Relaxed structures: Fe5Co4

Films of Fe5Co4 with (110) faces were cut to different thicknesses. Each has the bulk's composition, and bare surfaces. The in-plane lattice was held at the bulk's, and all atoms relaxed.

The (110) surface of Fe5Co4 (I4/mmm), 5.9 Å film, spin-polarized, relaxed in PBEsol:
9
Lattice="2.7929 0 0 -1.3965 5.9461 0 0 0 16.9543" pbc="T T F"
Fe 1.396 1.961 6.507
Fe 0 3.985 6.507
Co 0 0 6.589
Fe 1.396 0 8.477
Co 0 1.986 8.477
Co 1.396 3.96 8.477
Co 0 0 10.365
Fe 1.396 1.961 10.448
Fe 0 3.985 10.448

The (110) surface of Fe5Co4 (I4/mmm), 5.9 Å film, spin-polarized, relaxed in r2SCAN:
9
Lattice="2.824 0 0 -1.412 6.0316 0 0 0 16.9543" pbc="T T F"
Co 0 0 6.541
Fe 1.412 1.974 6.489
Fe 0 4.058 6.489
Fe 1.412 0 8.477
Co 0 2.019 8.477
Co 1.412 4.012 8.477
Co 0 0 10.414
Fe 1.412 1.974 10.466
Fe 0 4.058 10.466

The (110) surface of Fe5Co4 (I4/mmm), 11.9 Å film, spin-polarized, relaxed in PBEsol:
18
Lattice="2.7929 0 0 -1.3965 5.9461 0 0 0 22.9005" pbc="T T F"
Fe 1.396 1.963 6.502
Fe 0 3.983 6.502
Co 0 0 6.606
Fe 1.396 0 8.481
Co 0 1.977 8.464
Co 1.396 3.969 8.464
Co 0 0 10.448
Fe 1.396 1.978 10.453
Fe 0 3.969 10.453
Fe 0 1.978 12.448
Fe 1.396 3.969 12.448
Co 1.396 0 12.453
Fe 0 0 14.419
Co 1.396 1.977 14.437
Co 0 3.969 14.437
Co 1.396 0 16.295
Fe 0 1.963 16.399
Fe 1.396 3.983 16.399

The (110) surface of Fe5Co4 (I4/mmm), 17.8 Å film, spin-polarized, relaxed in PBEsol:
27
Lattice="2.7929 0 0 -1.3965 5.9461 0 0 0 28.8466" pbc="T T F"
Fe 1.396 1.962 6.498
Fe 0 3.984 6.498
Co 0 0 6.602
Fe 1.396 0 8.48
Co 0 1.978 8.461
Co 1.396 3.968 8.461
Fe 1.396 1.977 10.45
Fe 0 3.969 10.45
Co 0 0 10.452
Fe 0 1.978 12.444
Fe 1.396 3.968 12.444
Co 1.396 0 12.459
Fe 0 0 14.423
Co 1.396 1.966 14.423
Co 0 3.98 14.423
Co 1.396 0 16.387
Fe 0 1.978 16.403
Fe 1.396 3.968 16.403
Co 0 0 18.394
Fe 1.396 1.977 18.397
Fe 0 3.969 18.397
Fe 1.396 0 20.367
Co 0 1.978 20.386
Co 1.396 3.968 20.386
Co 0 0 22.244
Fe 1.396 1.962 22.349
Fe 0 3.984 22.349

The (110) surface of Fe5Co4 (I4/mmm), 17.8 Å film, spin-polarized, relaxed in r2SCAN:
27
Lattice="2.824 0 0 -1.412 6.0316 0 0 0 28.8466" pbc="T T F"
Fe 1.412 1.972 6.402
Fe 0 4.06 6.402
Co 0 0 6.469
Fe 1.412 0 8.393
Co 0 2.016 8.383
Co 1.412 4.016 8.383
Co 0 0 10.411
Fe 1.412 1.992 10.382
Fe 0 4.04 10.382
Co 1.412 0 12.412
Fe 0 1.991 12.431
Fe 1.412 4.04 12.431
Fe 0 0 14.423
Co 1.412 2.012 14.423
Co 0 4.02 14.423
Co 1.412 0 16.435
Fe 0 1.991 16.415
Fe 1.412 4.04 16.415
Co 0 0 18.436
Fe 1.412 1.992 18.464
Fe 0 4.04 18.464
Fe 1.412 0 20.453
Co 0 2.016 20.464
Co 1.412 4.016 20.464
Co 0 0 22.378
Fe 1.412 1.972 22.444
Fe 0 4.06 22.444
